Computed properties of LaRu3GeSi (P63/mmc)

This crystal was derived from LaRu3GeSi (P-6; itself made from LaRu3Si2 by substitution) by rearranging the Si and Ge atoms into a pattern of space group P63/mmc.

How was it computed?
We optimised the atoms and lattice with plane-wave PBEsol in Quantum ESPRESSO, keeping the symmetry. For comparison we relaxed it with the machine-learned potential SevenNet-l3i5.

Computing times, on virtual CPUs of a shared server
Method | k-points | One run
PBEsol (Quantum ESPRESSO) | 7×7×4 | 95 s on 8 CPUs
r2SCAN (VASP) | 7×7×4 | not given
SevenNet-l3i5 | n/a | under 1 s on 1 CPU
One run is the wall time to compute the 12-atom cell from scratch, at fixed geometry with those k-points, plus any analysis of its bands, orbitals and charges, which differs between methods.

A machine-learned potential finds that this structure, once disturbed, distorts and gains at least 5 meV per atom. The density of states is a broadened average over interpolated bands, and can be 20% or more from the value at the Fermi level itself.

Where are the atoms?
The crystal is hexagonal (P63/mmc). Its primitive cell in extended XYZ format, in Å:
12
Lattice="5.604 0 0 -2.802 4.8532 0 0 0 7.3823" pbc="T T T"
Si 0 3.235 1.846
Si 0 0 5.537
Ge 0 3.235 5.537
Ge 0 0 1.846
Ru 0 1.618 0
Ru -1.401 4.044 3.691
Ru 1.401 4.044 0
Ru 0 1.618 3.691
Ru -1.401 4.044 0
Ru 1.401 4.044 3.691
La 2.802 1.618 5.537
La 2.802 1.618 1.846

What is known of its stability?
At 0 K, SevenNet-l3i5 finds it unstable, with imaginary vibration at the zone centre (down to 54i cm⁻¹). In PBEsol another ordering, of space group P6/mmm, lies 13 meV/atom lower.

What does the calculation predict?
Formation energy (eV/atom): PBEsol gives −0.530, SevenNet-l3i5 gives −0.590
Volume per atom (Å³): PBEsol gives 16.73, SevenNet-l3i5 gives 17.47
Bulk modulus (GPa): SevenNet-l3i5 gives 183
Density of states within 0.4 eV of E_F (states/eV per atom): PBEsol gives 0.86

It has no band gap in PBEsol, and the states at the Fermi level are mainly Ru d.